Relaxed structures: TaMo2CrN2

In TaMo2CrN2, a fraction x of the Cr atoms was replaced by W. Every composition used one cell of 12 atoms with 2 of these sites, and the atoms and the lattice relaxed.

Ta2Mo4CrWN4 (I4mm), spin-polarized, relaxed in PBEsol:
{"group": "I4mm", "cell": {"a": 4.282, "c": 15.393}, "sites": [["Cr", "2a", 0, 0, 0.8279], ["Mo", "2a", 0, 0, 0.0476], ["Mo", "2a", 0, 0, 0.5481], ["Mo", "4b", 0, 0.5, 0.4483], ["N", "2a", 0, 0, 0.1896], ["N", "2a", 0, 0, 0.689], ["N", "4b", 0, 0.5, 0.3136], ["Ta", "4b", 0, 0.5, 0.1702], ["W", "2a", 0, 0, 0.3336]]}

Ta2Mo4CrWN4 (I4mm), spin-polarized, relaxed in HSE06:
{"group": "I4mm", "cell": {"a": 4.298, "c": 15.483}, "sites": [["Cr", "2a", 0, 0, 0.824], ["Mo", "2a", 0, 0, 0.0474], ["Mo", "2a", 0, 0, 0.5475], ["Mo", "4b", 0, 0.5, 0.4501], ["N", "2a", 0, 0, 0.1902], ["N", "2a", 0, 0, 0.6865], ["N", "4b", 0, 0.5, 0.3138], ["Ta", "4b", 0, 0.5, 0.1693], ["W", "2a", 0, 0, 0.338]]}

TaMo2WN2 (P4mm), relaxed in r2SCAN:
{"group": "P4mm", "cell": {"a": 3.06, "c": 7.773}, "sites": [["Mo", "1a", 0, 0, 0.0991], ["Mo", "1b", 0.5, 0.5, 0.8948], ["N", "1a", 0, 0, 0.3811], ["N", "1b", 0.5, 0.5, 0.624], ["Ta", "1b", 0.5, 0.5, 0.3341], ["W", "1a", 0, 0, 0.6669]]}

TaMo2WN2 (P4mm), relaxed in HSE06:
{"group": "P4mm", "cell": {"a": 3.048, "c": 7.723}, "sites": [["Mo", "1a", 0, 0, 0.0986], ["Mo", "1b", 0.5, 0.5, 0.8948], ["N", "1a", 0, 0, 0.3806], ["N", "1b", 0.5, 0.5, 0.6252], ["Ta", "1b", 0.5, 0.5, 0.3343], ["W", "1a", 0, 0, 0.6665]]}
